Crystal record: Ho2Mn2O7 (Fd-3m)

The starting structure is Materials Project mp-754918.

Method
VASP relaxed the atoms and the lattice in PBE+U, with PBE PAW potentials (O, Mn_pv, Ho_3), a 520 eV cutoff, Gaussian smearing of 0.05 eV, U = 3.9 eV on Mn d and 4×4×4 k-points along the computed cell's own vectors. r2SCAN was run once at that geometry, with no U, from the same starting spins. The spins are collinear and spin–orbit coupling is left out, so no moment has an orbital part. An atom's moment is the part within a sphere round it, so the atoms' moments needn't add up to the cell's. In a test, such moments on V to Ni lay typically 0.2 to 0.4 μB from measured ordered moments. In a test, a search of spin orders like the one below ended with antiparallel spins for three in four known antiferromagnets, and with parallel ones for seven in eight ferromagnets.

Computing times, on virtual CPUs of a shared Intel Xeon server
Method | k-points | Work | Runs | Total CPU time
PBE+U (VASP) | 4×4×4 | 1 cell of 22 atoms, relaxed | 3 | 52 min
r2SCAN (VASP) | 4×4×4 | 1 cell of 22 atoms, fixed geometry | 1 | 32 min
A total includes any relaxation, mostly from another method's geometry, and further runs for band edges, spin states, other properties or references, whose cells and meshes can differ.

The 4f electrons of Ho are frozen in the core, as in Ho³⁺, so no computed moment includes theirs. By Hund's rules the free ion has 10 μB, from spin and orbit together, and a crystal's field can lower that. The PBE+U formation energy is against the pure elements, each relaxed by the same method but with no U on Mn. It includes the fitted corrections of Wang et al. (2021) that the Materials Project uses: −0.687 eV for each O and −1.668 eV for each Mn. In a test on known compounds, such values lay typically 0.05 eV per atom from measured enthalpies, and over 0.18 in one case of ten. It doesn't show whether the crystal is stable against other compounds.

Structure
The crystal is cubic (Fd-3m). Its 22-atom cell in fractional coordinates:
a, b, c = 7.069, 7.069, 7.069 Å; α, β, γ = 60°, 60°, 60°
O 0.75 0.75 0.75
O 0.2057 0.7943 0.7943
O 0.2057 0.7943 0.2057
O 0.7943 0.7943 0.2057
O 0.7943 0.2057 0.7943
O 0.2057 0.2057 0.7943
O 0.4557 0.0443 0.0443
O 0.7943 0.2057 0.2057
O 0.0443 0.4557 0.0443
O 0.0443 0.0443 0.4557
O 0.4557 0.4557 0.0443
O 0.4557 0.0443 0.4557
O 0.0443 0.4557 0.4557
O 0.5 0.5 0.5
Mn 0.125 0.625 0.125
Mn 0.125 0.125 0.625
Mn 0.625 0.125 0.125
Mn 0.125 0.125 0.125
Ho 0.625 0.625 0.625
Ho 0.125 0.625 0.625
Ho 0.625 0.125 0.625
Ho 0.625 0.625 0.125

Spin moments in μB, without the 4f electrons of Ho, in the same order of atoms:
PBE+U: −0.01 −0.08 −0.08 −0.08 −0.08 −0.08 −0.08 −0.08 −0.08 −0.08 −0.08 −0.08 −0.08 −0.01 3.19 3.19 3.19 3.19 0.04 0.04 0.04 0.04
r2SCAN: 0.00 −0.02 −0.02 −0.02 −0.02 −0.02 −0.02 −0.02 −0.02 −0.02 −0.02 −0.02 −0.02 0.00 2.97 2.97 2.97 2.97 0.04 0.04 0.04 0.04

Results
Net spin moment of the 22-atom cell, without the 4f electrons of Ho: PBE+U gives 12.00 μB, r2SCAN gives 12.00 μB
Formation energy: PBE+U gives −2.914 eV/atom
Volume: PBE+U gives 11.35 Å³ per atom

In PBE+U the state given has parallel spins, and a gap at the computed k-points. Its spins started with sizes of 5 μB on Mn. The crystal was first relaxed from a start with parallel spins, and two other patterns of signs were then tried at that geometry. The first state is the one given. The nearest other had antiparallel spins that don't cancel, with a net moment of 6.00 μB for this cell, and lay 17 meV per atom of Mn above it. An order that wasn't tried may lie lower. The relaxation kept the symmetry of the atoms and their starting spins. Any distortions of under 0.02 Å were then averaged out.

Experiment
The measured lattice constant a is 9.906 Å (quoted by Gardner et al., 2009; the middle of 3 reports), while PBE+U gives 9.996 Å. The measured saturation moment per atom is 1.127 μB at 5 K (quoted by Gardner et al., 2009; the middle of 3 reports; it includes the orbital moment).